Computed properties of Ga2AlSbAs2 (Pm)

This crystal was built from Ga2AlPAs2 (Pm; itself made from GaAs by substitution) by replacing P by Sb.

How was it computed?
We optimised the atoms and lattice with plane-wave r2SCAN in our DFT code, keeping the symmetry. We then ran G0W0@PBEsol (VASP) on the result. For comparison we relaxed it with PBE (our DFT code).

Computing times, on virtual CPUs of a shared Intel Xeon (Granite Rapids) server
Method | k-points | One run
r2SCAN (our DFT code) | 4×7×3 | 3.2 min on 2 CPUs
r2SCAN (VASP) | 4×7×3 | not given
PBE (our DFT code) | 4×7×3 | 2.7 min on 2 CPUs
r2SCAN+rVV10 (our DFT code) | 4×7×3 | 2.8 min on 1 CPU
HSE06+D3(BJ) (VASP) | 2×4×2 | not given
G0W0@PBEsol (VASP) | 2×3×1 | not given
One run is the wall time to compute the 12-atom cell from scratch, at fixed geometry with those k-points, plus any analysis of its bands, orbitals and charges, which differs between methods.

The G0W0@PBEsol gap is rough, as its k-mesh is coarse.

Where are the atoms?
data_Ga2AlSbAs2
_symmetry_space_group_name_H-M 'Pm'
_symmetry_Int_Tables_number 6
_cell_length_a 7.143
_cell_length_b 4.127
_cell_length_c 10.084
_cell_angle_alpha 90
_cell_angle_beta 90.05
_cell_angle_gamma 90
loop_
_atom_site_label
_atom_site_fract_x
_atom_site_fract_y
_atom_site_fract_z
Al1 0.3181 0 0.6525
Al2 0.1649 0.5 0.3291
Sb1 0.4984 0.5 0.7458
Sb2 0.6698 0 0.0898
Ga1 0.0126 0 0.9945
Ga2 0.4848 0.5 0.0053
Ga3 0.8481 0.5 0.6683
Ga4 0.6697 0 0.3502
As1 0.0041 0 0.7492
As2 0.8399 0.5 0.4238
As3 0.328 0 0.4087
As4 0.1616 0.5 0.0829

What does the calculation predict?
Property | Method and value
Band gap (eV) | r2SCAN gives 0.63, G0W0@PBEsol gives 0.88, PBE gives 0.03
Formation energy (eV/atom) | r2SCAN gives −0.398, PBE gives −0.297
Volume per atom (Å³) | r2SCAN gives 24.77, PBE gives 25.66
Bulk modulus (GPa) | PBE gives 55

In r2SCAN the gap is direct; the valence edge is mainly Sb p and As p; the conduction edge is mainly Ga s and As s.

What is known of its stability?
At 0 K, PBE finds no imaginary vibration at the zone centre.